Relaxed structures: MgSe

A uniaxial stress strained MgSe along [001]. Positive strain is tensile. The atoms and the rest of the lattice relaxed, so that the only stress is the imposed one.

MgSe (Fm-3m), -1.2% uniaxial strain along [001], relaxed in r2SCAN (VASP):
{"group": "I4/mmm", "cell": {"a": 3.874, "c": 5.398}, "sites": [["Mg", "2a", 0, 0, 0], ["Se", "2b", 0, 0, 0.5]]}

MgSe (Fm-3m), -1.2% uniaxial strain along [001], relaxed in PBEsol (Quantum ESPRESSO):
{"group": "I4/mmm", "cell": {"a": 3.86, "c": 5.379}, "sites": [["Mg", "2a", 0, 0, 0], ["Se", "2b", 0, 0, 0.5]]}

MgSe (Fm-3m), -1.2% uniaxial strain along [001], relaxed in PBEsol+D3 (SIESTA):
{"group": "I4/mmm", "cell": {"a": 3.863, "c": 5.386}, "sites": [["Mg", "2a", 0, 0, 0], ["Se", "2b", 0, 0, 0.5]]}

MgSe (Fm-3m), +1.2% uniaxial strain along [001], relaxed in r2SCAN (VASP):
{"group": "I4/mmm", "cell": {"a": 3.853, "c": 5.529}, "sites": [["Mg", "2a", 0, 0, 0], ["Se", "2b", 0, 0, 0.5]]}

MgSe (Fm-3m), +1.2% uniaxial strain along [001], relaxed in PBEsol (Quantum ESPRESSO):
{"group": "I4/mmm", "cell": {"a": 3.84, "c": 5.509}, "sites": [["Mg", "2a", 0, 0, 0], ["Se", "2b", 0, 0, 0.5]]}

MgSe (Fm-3m), +1.2% uniaxial strain along [001], relaxed in PBEsol+D3 (SIESTA):
{"group": "I4/mmm", "cell": {"a": 3.847, "c": 5.517}, "sites": [["Mg", "2a", 0, 0, 0], ["Se", "2b", 0, 0, 0.5]]}

MgSe (Fm-3m), +2.4% uniaxial strain along [001], relaxed in r2SCAN (VASP):
{"group": "I4/mmm", "cell": {"a": 3.843, "c": 5.595}, "sites": [["Mg", "2a", 0, 0, 0], ["Se", "2b", 0, 0, 0.5]]}

MgSe (Fm-3m), +2.4% uniaxial strain along [001], relaxed in PBEsol (Quantum ESPRESSO):
{"group": "I4/mmm", "cell": {"a": 3.831, "c": 5.575}, "sites": [["Mg", "2a", 0, 0, 0], ["Se", "2b", 0, 0, 0.5]]}

MgSe (Fm-3m), +2.4% uniaxial strain along [001], relaxed in PBEsol+D3 (SIESTA):
{"group": "I4/mmm", "cell": {"a": 3.84, "c": 5.582}, "sites": [["Mg", "2a", 0, 0, 0], ["Se", "2b", 0, 0, 0.5]]}

MgSe (Fm-3m), +2.4% uniaxial strain along [001], other dimensions held, relaxed in r2SCAN (VASP):
{"group": "I4/mmm", "cell": {"a": 3.863, "c": 5.595}, "sites": [["Mg", "2a", 0, 0, 0], ["Se", "2b", 0, 0, 0.5]]}

MgSe (Fm-3m), +2.4% uniaxial strain along [001], other dimensions held, relaxed in PBEsol (Quantum ESPRESSO):
{"group": "I4/mmm", "cell": {"a": 3.85, "c": 5.575}, "sites": [["Mg", "2a", 0, 0, 0], ["Se", "2b", 0, 0, 0.5]]}

MgSe (Fm-3m), +2.4% uniaxial strain along [001], other dimensions held, relaxed in PBEsol+D3 (SIESTA):
{"group": "I4/mmm", "cell": {"a": 3.855, "c": 5.582}, "sites": [["Mg", "2a", 0, 0, 0], ["Se", "2b", 0, 0, 0.5]]}
